Au4In3Sb (P2/c)

This crystal was built from Au4Sn3Sb (I4/mmm) by replacing Sn by In, then rearranging the In and Sb atoms into a pattern of space group P2/c.

Method
r2SCAN: meta-GGA DFT (VASP), gave the structure
PBEsol: plane-wave DFT (GPAW), relaxed for itself
MACE-MPA-0: machine-learned potential, relaxed for itself

Computing times, on virtual CPUs of a shared AMD EPYC server
Method | k-points | One run
r2SCAN (VASP) | 5×5×4 | not given
r2SCAN (GPAW) | 5×5×4 | 13 min on 8 CPUs
PBEsol (GPAW) | 5×5×4 | 4.5 min on 8 CPUs
v2-sregTM (VASP) | 5×5×4 | not given
MACE-MPA-0 | n/a | under 1 s on 1 CPU
One run is the wall time to compute the 16-atom cell from scratch, at fixed geometry with those k-points, plus any analysis of its bands, orbitals and charges, which differs between methods.

A machine-learned potential finds that this structure, once disturbed, distorts and gains at least 6 meV per atom. The density of states is a broadened average over interpolated bands, and can be 20% or more from the value at the Fermi level itself.

Structure
The crystal is monoclinic, P2/c (No. 13), with a = 6.783 Å, b = 8.617 Å, c = 6.734 Å, β = 115.9°. Its sites are In 2e (0, 0.428, 1/4), 2f (1/2, 0.071, 1/4), 2f (1/2, 0.649, 1/4); Sb 2e (0, 0.157, 3/4); Au 4g (0.298, 0.361, 0.058), 4g (0.206, 0.139, 0.451).

Stability
At 0 K, MACE-MPA-0 finds almost no stiffness against one strain.

Properties
Method | Formation energy (eV/atom) | Volume per atom (Å³) | Density of states within 0.4 eV of E_F (states/eV per atom)
r2SCAN | −0.194 | 22.14 | 0.33
PBEsol | −0.177 | 21.24 | 0.35
MACE-MPA-0 | −0.160 | 22.61 | n/a

It has no band gap in r2SCAN.